Relaxed structures: Ba2MgB2O6

In Ba2MgB2O6, one B atom in 8 was replaced by Zn, Ga or Cd. All runs used one cell of 44 atoms, in which the atoms and the lattice relaxed.

Ba2MgB2O6 (R-3m), relaxed in r2SCAN+D3(BJ)-ATM:
{"group": "R-3m", "cell": {"a": 5.342, "c": 16.457}, "sites": [["B", "6c", 0, 0, 0.4103], ["Ba", "6c", 0, 0, 0.2237], ["Mg", "3a", 0, 0, 0], ["O", "18h", 0.034, 0.517, 0.2573]]}

Zn substituting for B in Ba2MgB2O6 (R-3m), 1 in 8, spin-polarized, relaxed in r2SCAN:
{"group": "R3m", "cell": {"a": 10.84, "c": 16.549}, "sites": [["B", "3a", 0, 0, 0.5897], ["B", "9b", 0.1674, 0.3347, 0.9223], ["B", "9b", 0.1677, 0.3354, 0.7423], ["Ba", "3a", 0, 0, 0.2209], ["Ba", "3a", 0, 0, 0.7754], ["Ba", "9b", 0.0031, 0.5015, 0.7741], ["Ba", "9b", 0.1676, 0.3351, 0.5587], ["Mg", "3a", 0, 0, 0.9991], ["Mg", "9b", 0.1702, 0.3404, 0.3318], ["O", "9b", 0.0931, 0.1863, 0.9243], ["O", "9b", 0.0955, 0.191, 0.4184], ["O", "9b", 0.1477, 0.0738, 0.5899], ["O", "9b", 0.183, 0.0915, 0.076], ["O", "18c", 0.0208, 0.2599, 0.7401], ["O", "18c", 0.0937, 0.4091, 0.9232], ["Zn", "3a", 0, 0, 0.4217]]}

Zn substituting for B in Ba2MgB2O6 (R-3m), 1 in 8, spin-polarized, relaxed in PBEsol:
{"group": "R3m", "cell": {"a": 10.792, "c": 16.385}, "sites": [["B", "3a", 0, 0, 0.5889], ["B", "9b", 0.1674, 0.3348, 0.9213], ["B", "9b", 0.1678, 0.3357, 0.7432], ["Ba", "3a", 0, 0, 0.2198], ["Ba", "3a", 0, 0, 0.7757], ["Ba", "9b", 0.0021, 0.501, 0.7741], ["Ba", "9b", 0.1675, 0.335, 0.5589], ["Mg", "3a", 0, 0, 0.999], ["Mg", "9b", 0.1699, 0.3398, 0.3316], ["O", "9b", 0.0927, 0.1854, 0.9233], ["O", "9b", 0.096, 0.192, 0.4198], ["O", "9b", 0.1487, 0.0743, 0.5892], ["O", "9b", 0.1818, 0.0909, 0.0769], ["O", "18c", 0.02, 0.2595, 0.7409], ["O", "18c", 0.0933, 0.4096, 0.9222], ["Zn", "3a", 0, 0, 0.4227]]}

Zn substituting for B in Ba2MgB2O6 (R-3m), 1 in 8, spin-polarized, relaxed in r2SCAN+D3(BJ)-ATM:
{"group": "R3m", "cell": {"a": 10.821, "c": 16.442}, "sites": [["B", "3a", 0, 0, 0.5895], ["B", "9b", 0.1673, 0.3347, 0.9221], ["B", "9b", 0.1677, 0.3353, 0.7425], ["Ba", "3a", 0, 0, 0.2212], ["Ba", "3a", 0, 0, 0.7758], ["Ba", "9b", 0.003, 0.5015, 0.7742], ["Ba", "9b", 0.1677, 0.3353, 0.5586], ["Mg", "3a", 0, 0, 0.9992], ["Mg", "9b", 0.1703, 0.3405, 0.3317], ["O", "9b", 0.093, 0.1861, 0.9241], ["O", "9b", 0.0955, 0.191, 0.4182], ["O", "9b", 0.1478, 0.0739, 0.5897], ["O", "9b", 0.1829, 0.0915, 0.0761], ["O", "18c", 0.0207, 0.2598, 0.7403], ["O", "18c", 0.0936, 0.4091, 0.9231], ["Zn", "3a", 0, 0, 0.4221]]}

Ga substituting for B in Ba2MgB2O6 (R-3m), 1 in 8, relaxed in r2SCAN:
{"group": "R3m", "cell": {"a": 10.847, "c": 16.527}, "sites": [["B", "3a", 0, 0, 0.5904], ["B", "9b", 0.1669, 0.3339, 0.742], ["B", "9b", 0.1676, 0.3352, 0.9223], ["Ba", "3a", 0, 0, 0.2202], ["Ba", "3a", 0, 0, 0.775], ["Ba", "9b", 0.0075, 0.5038, 0.7744], ["Ba", "9b", 0.1678, 0.3356, 0.5583], ["Ga", "3a", 0, 0, 0.4244], ["Mg", "3a", 0, 0, 0.9984], ["Mg", "9b", 0.1696, 0.3393, 0.3329], ["O", "9b", 0.0928, 0.1857, 0.4182], ["O", "9b", 0.0934, 0.1868, 0.9241], ["O", "9b", 0.1476, 0.0738, 0.5896], ["O", "9b", 0.1837, 0.0918, 0.0753], ["O", "18c", 0.0204, 0.2603, 0.7402], ["O", "18c", 0.0941, 0.4096, 0.9232]]}

Ga substituting for B in Ba2MgB2O6 (R-3m), 1 in 8, relaxed in PBEsol:
{"group": "R3m", "cell": {"a": 10.801, "c": 16.359}, "sites": [["B", "3a", 0, 0, 0.5897], ["B", "9b", 0.167, 0.334, 0.7428], ["B", "9b", 0.1676, 0.3353, 0.9213], ["Ba", "3a", 0, 0, 0.2198], ["Ba", "3a", 0, 0, 0.7753], ["Ba", "9b", 0.0073, 0.5037, 0.7744], ["Ba", "9b", 0.1679, 0.3357, 0.5584], ["Ga", "3a", 0, 0, 0.4267], ["Mg", "3a", 0, 0, 0.9984], ["Mg", "9b", 0.1695, 0.339, 0.3326], ["O", "9b", 0.0929, 0.1859, 0.9231], ["O", "9b", 0.0934, 0.1868, 0.4195], ["O", "9b", 0.1485, 0.0743, 0.5888], ["O", "9b", 0.1826, 0.0913, 0.0762], ["O", "18c", 0.0195, 0.2599, 0.741], ["O", "18c", 0.0937, 0.4102, 0.9222]]}

Ga substituting for B in Ba2MgB2O6 (R-3m), 1 in 8, relaxed in r2SCAN+D3(BJ)-ATM:
{"group": "R3m", "cell": {"a": 10.826, "c": 16.424}, "sites": [["B", "3a", 0, 0, 0.5902], ["B", "9b", 0.1669, 0.3338, 0.7422], ["B", "9b", 0.1676, 0.3352, 0.9221], ["Ba", "3a", 0, 0, 0.2203], ["Ba", "3a", 0, 0, 0.7756], ["Ba", "9b", 0.0073, 0.5037, 0.7745], ["Ba", "9b", 0.1679, 0.3358, 0.5582], ["Ga", "3a", 0, 0, 0.4248], ["Mg", "3a", 0, 0, 0.9985], ["Mg", "9b", 0.1697, 0.3394, 0.3328], ["O", "9b", 0.0929, 0.1857, 0.4181], ["O", "9b", 0.0933, 0.1866, 0.9239], ["O", "9b", 0.1477, 0.0739, 0.5893], ["O", "9b", 0.1836, 0.0918, 0.0754], ["O", "18c", 0.0202, 0.2601, 0.7404], ["O", "18c", 0.094, 0.4096, 0.9231]]}

Cd substituting for B in Ba2MgB2O6 (R-3m), 1 in 8, spin-polarized, relaxed in r2SCAN:
{"group": "R3m", "cell": {"a": 10.922, "c": 16.595}, "sites": [["B", "3a", 0, 0, 0.5899], ["B", "9b", 0.168, 0.3359, 0.9223], ["B", "9b", 0.1684, 0.3367, 0.7414], ["Ba", "3a", 0, 0, 0.2178], ["Ba", "3a", 0, 0, 0.7746], ["Ba", "9b", 0.0054, 0.5027, 0.7742], ["Ba", "9b", 0.1682, 0.3364, 0.5613], ["Cd", "3a", 0, 0, 0.4214], ["Mg", "3a", 0, 0, 0.9989], ["Mg", "9b", 0.1717, 0.3434, 0.3313], ["O", "9b", 0.0941, 0.1881, 0.9249], ["O", "9b", 0.1048, 0.2096, 0.4224], ["O", "9b", 0.1467, 0.0733, 0.5897], ["O", "9b", 0.1823, 0.0911, 0.0763], ["O", "18c", 0.0232, 0.2614, 0.738], ["O", "18c", 0.0951, 0.4101, 0.923]]}

Cd substituting for B in Ba2MgB2O6 (R-3m), 1 in 8, spin-polarized, relaxed in PBEsol:
{"group": "R3m", "cell": {"a": 10.869, "c": 16.445}, "sites": [["B", "3a", 0, 0, 0.589], ["B", "9b", 0.168, 0.336, 0.9214], ["B", "9b", 0.1685, 0.337, 0.7423], ["Ba", "3a", 0, 0, 0.2167], ["Ba", "3a", 0, 0, 0.7745], ["Ba", "9b", 0.0047, 0.5024, 0.7746], ["Ba", "9b", 0.1681, 0.3362, 0.5619], ["Cd", "3a", 0, 0, 0.4208], ["Mg", "3a", 0, 0, 0.9987], ["Mg", "9b", 0.1714, 0.3427, 0.3309], ["O", "9b", 0.0936, 0.1872, 0.924], ["O", "9b", 0.105, 0.21, 0.4238], ["O", "9b", 0.1477, 0.0739, 0.589], ["O", "9b", 0.181, 0.0905, 0.0773], ["O", "18c", 0.0223, 0.2611, 0.7387], ["O", "18c", 0.0946, 0.4108, 0.9221]]}

Cd substituting for B in Ba2MgB2O6 (R-3m), 1 in 8, spin-polarized, relaxed in r2SCAN+D3(BJ)-ATM:
{"group": "R3m", "cell": {"a": 10.9, "c": 16.493}, "sites": [["B", "3a", 0, 0, 0.5895], ["B", "9b", 0.168, 0.3359, 0.9222], ["B", "9b", 0.1683, 0.3366, 0.7417], ["Ba", "3a", 0, 0, 0.2176], ["Ba", "3a", 0, 0, 0.7749], ["Ba", "9b", 0.0051, 0.5026, 0.7744], ["Ba", "9b", 0.1684, 0.3367, 0.5613], ["Cd", "3a", 0, 0, 0.4205], ["Mg", "3a", 0, 0, 0.999], ["Mg", "9b", 0.1718, 0.3436, 0.3311], ["O", "9b", 0.094, 0.1879, 0.9248], ["O", "9b", 0.1048, 0.2096, 0.4223], ["O", "9b", 0.1469, 0.0734, 0.5894], ["O", "9b", 0.1822, 0.0911, 0.0764], ["O", "18c", 0.023, 0.2612, 0.7383], ["O", "18c", 0.095, 0.4102, 0.9229]]}
